Computed properties of LiBiTe2 (I41/amd)

This crystal was modelled from NaBiS2 (P4/mmm) by replacing S by Te, then relaxing it anew from a structure of space group I41/amd, then replacing Na by Li.

r2SCAN: meta-GGA DFT (VASP), gave the structure
HSE06@PBE: hybrid DFT (GPAW), at the r2SCAN geometry
PBEsol: plane-wave DFT (VASP), relaxed for itself
PET-OMat-S: machine-learned potential, relaxed for itself

Computing times, on virtual CPUs of a shared server
Method | k-points | One run
r2SCAN (VASP) | 6×6×6 | not given
r2SCAN (GPAW) | 6×6×6 | 3.9 min on 8 CPUs
PBEsol (VASP) | 6×6×6 | not given
r2SCAN+rVV10 (VASP) | 6×6×6 | not given
HSE06@PBE (GPAW) | 3×3×3 | 98 s on 2 CPUs
PET-OMat-S | n/a | under 1 s on 1 CPU
One run is the wall time to compute the 8-atom cell from scratch, at fixed geometry with those k-points, plus any analysis of its bands, orbitals and charges, which differs between methods.

Spin-orbit coupling is left out of the properties listed below, though the crystal holds Bi and Te.

The crystal is tetragonal (I41/amd). Its primitive cell in POSCAR format:
LiBiTe2
1.0
-3.101 3.101 6.2608
3.101 -3.101 6.2608
3.101 3.101 -6.2608
Li Te Bi
2 4 2
Direct
0 0 0
0.75 0.25 0.5
0.5001 0.0001 0.5
0.9999 0.4999 0.5
0.7501 0.7501 0
0.2499 0.2499 0
0.25 0.75 0.5
0.5 0.5 0

Li has 6 Te at 3.10 to 3.13 Å; Bi has 6 Te at 3.10 to 3.13 Å.

At 0 K, PET-OMat-S finds it unstable against strain.

Band gap (eV): r2SCAN gives 0.46, HSE06@PBE gives 0.65, PBEsol gives 0.24
Formation energy (eV/atom): r2SCAN gives −0.570, PBEsol gives −0.480, PET-OMat-S gives −0.478
Volume per atom (Å³): r2SCAN gives 30.10, PBEsol gives 28.96, PET-OMat-S gives 30.16
Harmonic-mean electron mass (m_e): r2SCAN gives 0.065

In r2SCAN the gap is indirect; the valence edge is mainly Te p; the conduction edge is mainly Bi p.